Hf2TiIn (Fm-3m)

Hf2TiIn was derived from Zr2TiAl (Fm-3m) by replacing Zr by Hf, then replacing Al by In.

How was it computed?
PBEsol: plane-wave DFT (our DFT code), gave the structure
HSE06: hybrid DFT (our DFT code), relaxed for itself
AM05+SOC: plane-wave DFT (VASP), at the PBEsol geometry
PET-OMat-S: machine-learned potential, relaxed for itself

Computing times, on virtual CPUs of a shared Intel Xeon server
Method | k-points | One run
PBEsol (our DFT code) | 10×10×10 | 46 s on 1 CPU
AM05+SOC (VASP) | 10×10×10 | not given
MS-B86bl (VASP) | 10×10×10 | not given
r2SCAN (GPAW) | 10×10×10 | not given
HSE06 (our DFT code) | 8×8×8 | 38 s on 8 CPUs
HSE12 (our DFT code) | 8×8×8 | 42 s on 8 CPUs
RPA@PBEsol (VASP) | n/a | not given
PET-OMat-S | n/a | under 1 s on 1 CPU
PBEsol+DMFT (w2dynamics) | 16×16×16 | not given
One run is the wall time to compute the 4-atom cell from scratch, at fixed geometry with those k-points, plus any analysis of its bands, orbitals and charges, which differs between methods. The RPA's time for a cell covers about twenty starts of its program, on the primitive cell and several k-meshes, which count as one run. DMFT's k-points and times are for primitive cells, which can have fewer atoms, and one run covers its bands and all the iterations of its loop.

The Fermi velocity is from interpolated bands, which at times puts it 10 to 20% too low. HSE06 tends to make a metal's bands too wide and its moments too large, so a GGA is often nearer to measurement. The density of states is a broadened average over interpolated bands, and can be 20% or more from the value at the Fermi level itself. The spins were started parallel, and another order may lie lower.

What does the calculation predict?
Property | Method and value
Formation energy (eV/atom) | PBEsol gives −0.013, PET-OMat-S gives 0.019
Spin moment per atom (μB) | PBEsol gives 0.40, HSE06 gives 0.66, AM05+SOC gives 0.34
Volume per atom (Å³) | PBEsol gives 20.01, PET-OMat-S gives 20.79
Bulk modulus (GPa) | PBEsol gives 110, PET-OMat-S gives 101
Density of states at E_F (states/eV per atom) | PBEsol gives 1.22, HSE06 gives 0.58, AM05+SOC gives 1.26
Shear modulus (GPa) | PBEsol gives 18, PET-OMat-S gives 23
Highest phonon at Γ (cm⁻¹) | PBEsol gives 175, PET-OMat-S gives 162
Mean Fermi velocity (10⁵ m/s) | PBEsol gives 2.2

It has no band gap in PBEsol, and the states at the Fermi level are mainly Hf d and Ti d. It has none in HSE06 or HSE12 either. Dynamical mean-field theory (PBEsol+DMFT in w2dynamics; U = 3.7 eV and J = 0.57 eV on Ti d) describes the paramagnet at 600 K. Such results depend on U and J. The paramagnet is a metal whose quasiparticles are damped, so its mass enhancement is rough. It has a mass enhancement of 2.1 and unscreened d moments of up to 1.1 μB.

What is known of its stability?
At 0 K, PBEsol finds no imaginary vibration at the zone centre. The RPA's numerical error is about 5 meV per atom in a crystal with a clear gap and 15 in one without (40 in a magnetic metal), or at times three times that, so it doesn't resolve smaller differences. In RPA@PBEsol (VASP), at the PBEsol geometry and so with some strain energy, this crystal's formation energy from the elements is 0.029 eV/atom.

Where are the atoms?
data_Hf2TiIn
_symmetry_space_group_name_H-M 'Fm-3m'
_symmetry_Int_Tables_number 225
_cell_length_a 6.841
_cell_length_b 6.841
_cell_length_c 6.841
_cell_angle_alpha 90
_cell_angle_beta 90
_cell_angle_gamma 90
loop_
_atom_site_label
_atom_site_fract_x
_atom_site_fract_y
_atom_site_fract_z
In1 0 0 0.5
Ti1 0 0 0
Hf1 0.25 0.25 0.25